Relaxed structures: InGaO3

Hydrostatic pressure was applied to InGaO3. The atoms and the lattice relaxed at each pressure.

InGaO3 (P63/mmc), at 1.5 GPa, relaxed in PBEsol (VASP):
{"group": "P6_3/mmc", "cell": {"a": 3.32, "c": 12.03}, "sites": [["Ga", "2c", "1/3", "2/3", 0.25], ["In", "2a", 0, 0, 0], ["O", "2b", 0, 0, 0.25], ["O", "4f", "1/3", "2/3", 0.0873]]}
